Crystal record: CoPt2Ni (Cmmm)

The starting structure is that of NiPt (P4/mmm), with 1/2 of the Ni replaced by Co in one ordered arrangement.

How was it computed?
The geometry is from PBEsol (Quantum ESPRESSO, 45 Ry cutoff) under symmetry constraints. Single-point runs followed with LDA (VASP). Values from the machine-learned potential PET-OMat-S follow a separate relaxation.

Computing times, on virtual CPUs of a shared server
Method | k-points | One run
PBEsol (Quantum ESPRESSO) | 9×9×14 | 3.8 min on 8 CPUs
LDA (VASP) | 9×9×14 | not given
PET-OMat-S | n/a | under 1 s on 1 CPU
One run is the wall time to compute the 4-atom cell from scratch, at fixed geometry with those k-points, plus any analysis of its bands, orbitals and charges, which differs between methods.

Bulk CoPt2Ni was computed with parallel spins. At its relaxed geometry under PBEsol, the lower of two antiparallel starts ends about 35 meV per magnetic atom higher, and no other order was tried.

What does the calculation predict?
Formation energy (eV/atom): PBEsol gives −0.080, PET-OMat-S gives −0.094
Spin moment per atom (μB): PBEsol gives 0.86, LDA gives 0.79
Volume per atom (Å³): PBEsol gives 12.88, PET-OMat-S gives 13.37
Bulk modulus (GPa): PET-OMat-S gives 181

It has no band gap in PBEsol, and the states at the Fermi level are mainly Co d, Ni d and Pt d.

What has been measured?
A sample of this composition has been made, with a cell that fits P4/mmm (Woolley et al., 1960).

What is known of its stability?
At 0 K, PET-OMat-S finds no imaginary vibration in a supercell of 64 atoms.

Where are the atoms?
data_CoPt2Ni
_symmetry_space_group_name_H-M 'Cmmm'
_symmetry_Int_Tables_number 65
_cell_length_a 5.346
_cell_length_b 7.219
_cell_length_c 2.671
_cell_angle_alpha 90
_cell_angle_beta 90
_cell_angle_gamma 90
loop_
_atom_site_label
_atom_site_fract_x
_atom_site_fract_y
_atom_site_fract_z
Co1 0 0 0.5
Ni1 0 0.5 0.5
Pt1 0.25 0.25 0